Tm2MnB4 (Ibam)

The starting structure is that of Er2FeC4 (Ibam), with Er replaced by Tm, Fe replaced by Mn, and C replaced by B.

Method
VASP relaxed the atoms and the lattice in PBE, with PBE PAW potentials (B, Mn_pv, Tm_3), a 520 eV cutoff, Gaussian smearing of 0.1 eV and 6×6×6 k-points along the computed cell's own vectors. The spins are collinear and spin–orbit coupling is left out, so no moment has an orbital part. An atom's moment is the part within a sphere round it, so the atoms' moments needn't add up to the cell's. In a test, such moments on V to Ni lay typically 0.2 to 0.4 μB from measured ordered moments. In a test, a search of spin orders like the one below ended with antiparallel spins for three in four known antiferromagnets, and with parallel ones for seven in eight ferromagnets.

Computing times, on virtual CPUs of a shared Intel Xeon server
Method | k-points | Work | Runs | Total CPU time
PBE (VASP) | 6×6×6 | 1 cell of 14 atoms, relaxed | 7 | 3.5 h
A total includes any relaxation, mostly from another method's geometry, and further runs for band edges, spin states, other properties or references, whose cells and meshes can differ.

A machine-learned potential finds that the relaxed structure, once disturbed, distorts and gains about 448 meV per atom or more. The 4f electrons of Tm are frozen in the core, as in Tm³⁺, so no computed moment includes theirs. By Hund's rules the free ion has 7 μB, from spin and orbit together, and a crystal's field can lower that. The PBE formation energy is against the pure elements, each relaxed by the same method, and has no fitted corrections. In a test on known compounds, such values lay typically 0.05 eV per atom from measured enthalpies, and over 0.18 in one case of ten.

Results
Net spin moment of the 14-atom cell, without the 4f electrons of Tm: PBE gives 5.39 μB
Formation energy: PBE gives 0.027 eV/atom
Volume: PBE gives 14.77 Å³ per atom

In PBE the state given has parallel spins, and no gap or one of under 0.1 eV. Its spins started with sizes of 4 μB on Mn. The crystal was first relaxed from a start with parallel spins, and two other patterns of signs were then tried at that geometry. The first state is the one given. The nearest other had antiparallel spins that cancel, and lay 30 meV per atom of Mn above it. An order that wasn't tried may lie lower. The relaxation kept the symmetry of the atoms and their starting spins. Any distortions of under 0.02 Å were then averaged out.

As the formation energy is positive, the crystal is unstable against its elements in this method.

Structure
The crystal is orthorhombic (Ibam). Its 14-atom cell in JSON:
{"lattice_angstrom": [[-4.0045, 5.0216, 2.5713], [4.0045, -5.0216, 2.5713], [4.0045, 5.0216, -2.5713]], "species": ["B", "B", "B", "B", "B", "B", "B", "B", "Mn", "Mn", "Tm", "Tm", "Tm", "Tm"], "fractional": [[0.5892, 0.6687, 0.2579], [0.4108, 0.3313, 0.7421], [0.9108, 0.1687, 0.0795], [0.0892, 0.8313, 0.9205], [0.6359, 0.8553, 0.4912], [0.3641, 0.1447, 0.5088], [0.1359, 0.6447, 0.7806], [0.8641, 0.3553, 0.2194], [0.25, 0.25, 0.0], [0.75, 0.75, 0.0], [0.862, 0.6712, 0.5332], [0.138, 0.3288, 0.4668], [0.638, 0.1712, 0.8092], [0.362, 0.8288, 0.1908]]}

Spin moments in μB, without the 4f electrons of Tm, in the same order of atoms:
PBE: −0.10 −0.10 −0.10 −0.10 0.10 0.10 0.10 0.10 2.45 2.45 0.05 0.05 0.05 0.05